Relaxed structures: Mg2CdZn3Te6

In Mg2CdZn3Te6, every Mg atom was replaced by Be or Ca. Each began in the structure of Mg2CdZn3Te6, and the atoms and the lattice relaxed within its symmetry.

Mg2CdZn3Te6 (P3m1), relaxed in PBEsol+D3 (GPAW):
{"group": "P3m1", "cell": {"a": 4.36, "c": 21.622}, "sites": [["Cd", "1a", 0, 0, 0.2387], ["Mg", "1b", "1/3", "2/3", 0.416], ["Mg", "1c", "2/3", "1/3", 0.5912], ["Te", "1a", 0, 0, 0.1115], ["Te", "1a", 0, 0, 0.6387], ["Te", "1b", "1/3", "2/3", 0.2891], ["Te", "1b", "1/3", "2/3", 0.7963], ["Te", "1c", "2/3", "1/3", 0.4641], ["Te", "1c", "2/3", "1/3", 0.9539], ["Zn", "1a", 0, 0, 0.7593], ["Zn", "1b", "1/3", "2/3", 0.9168], ["Zn", "1c", "2/3", "1/3", 0.0744]]}

Mg2CdZn3Te6 (P3m1), relaxed in SCAN+rVV10 (VASP):
{"group": "P3m1", "cell": {"a": 4.413, "c": 21.861}, "sites": [["Cd", "1a", 0, 0, 0.2396], ["Mg", "1b", "1/3", "2/3", 0.4175], ["Mg", "1c", "2/3", "1/3", 0.5915], ["Te", "1a", 0, 0, 0.1115], ["Te", "1a", 0, 0, 0.638], ["Te", "1b", "1/3", "2/3", 0.2906], ["Te", "1b", "1/3", "2/3", 0.7955], ["Te", "1c", "2/3", "1/3", 0.4646], ["Te", "1c", "2/3", "1/3", 0.9534], ["Zn", "1a", 0, 0, 0.7583], ["Zn", "1b", "1/3", "2/3", 0.9156], ["Zn", "1c", "2/3", "1/3", 0.074]]}

Be2CdZn3Te6 (P3m1), relaxed in PBEsol (our DFT code):
{"group": "P3m1", "cell": {"a": 4.223, "c": 20.901}, "sites": [["Be", "1b", "1/3", "2/3", 0.43], ["Be", "1c", "2/3", "1/3", 0.5807], ["Cd", "1a", 0, 0, 0.2554], ["Te", "1a", 0, 0, 0.1229], ["Te", "1a", 0, 0, 0.615], ["Te", "1b", "1/3", "2/3", 0.3146], ["Te", "1b", "1/3", "2/3", 0.7846], ["Te", "1c", "2/3", "1/3", 0.4644], ["Te", "1c", "2/3", "1/3", 0.9537], ["Zn", "1a", 0, 0, 0.7403], ["Zn", "1b", "1/3", "2/3", 0.9096], ["Zn", "1c", "2/3", "1/3", 0.0787]]}

Ca2CdZn3Te6 (P3m1), unstable to distortion according to a learned potential, relaxed in PBEsol (our DFT code):
{"group": "P3m1", "cell": {"a": 4.459, "c": 23.108}, "sites": [["Ca", "1b", "1/3", "2/3", 0.4035], ["Ca", "1c", "2/3", "1/3", 0.5973], ["Cd", "1a", 0, 0, 0.2239], ["Te", "1a", 0, 0, 0.1031], ["Te", "1a", 0, 0, 0.6596], ["Te", "1b", "1/3", "2/3", 0.2712], ["Te", "1b", "1/3", "2/3", 0.807], ["Te", "1c", "2/3", "1/3", 0.4664], ["Te", "1c", "2/3", "1/3", 0.9552], ["Zn", "1a", 0, 0, 0.7732], ["Zn", "1b", "1/3", "2/3", 0.9207], ["Zn", "1c", "2/3", "1/3", 0.069]]}

Ca2CdZn3Te6 (P3m1), unstable to distortion according to a learned potential, relaxed in PBEsol+D3 (GPAW):
{"group": "P3m1", "cell": {"a": 4.406, "c": 22.923}, "sites": [["Ca", "1b", "1/3", "2/3", 0.4024], ["Ca", "1c", "2/3", "1/3", 0.5969], ["Cd", "1a", 0, 0, 0.223], ["Te", "1a", 0, 0, 0.103], ["Te", "1a", 0, 0, 0.6604], ["Te", "1b", "1/3", "2/3", 0.2707], ["Te", "1b", "1/3", "2/3", 0.8076], ["Te", "1c", "2/3", "1/3", 0.4664], ["Te", "1c", "2/3", "1/3", 0.9554], ["Zn", "1a", 0, 0, 0.774], ["Zn", "1b", "1/3", "2/3", 0.9212], ["Zn", "1c", "2/3", "1/3", 0.069]]}

Ca2CdZn3Te6 (P3m1), unstable to distortion according to a learned potential, relaxed in LDA (CP2K):
{"group": "P3m1", "cell": {"a": 4.423, "c": 22.917}, "sites": [["Ca", "1b", "1/3", "2/3", 0.4039], ["Ca", "1c", "2/3", "1/3", 0.5969], ["Cd", "1a", 0, 0, 0.2243], ["Te", "1a", 0, 0, 0.1032], ["Te", "1a", 0, 0, 0.6589], ["Te", "1b", "1/3", "2/3", 0.2722], ["Te", "1b", "1/3", "2/3", 0.8067], ["Te", "1c", "2/3", "1/3", 0.4663], ["Te", "1c", "2/3", "1/3", 0.9551], ["Zn", "1a", 0, 0, 0.7729], ["Zn", "1b", "1/3", "2/3", 0.9206], ["Zn", "1c", "2/3", "1/3", 0.0691]]}
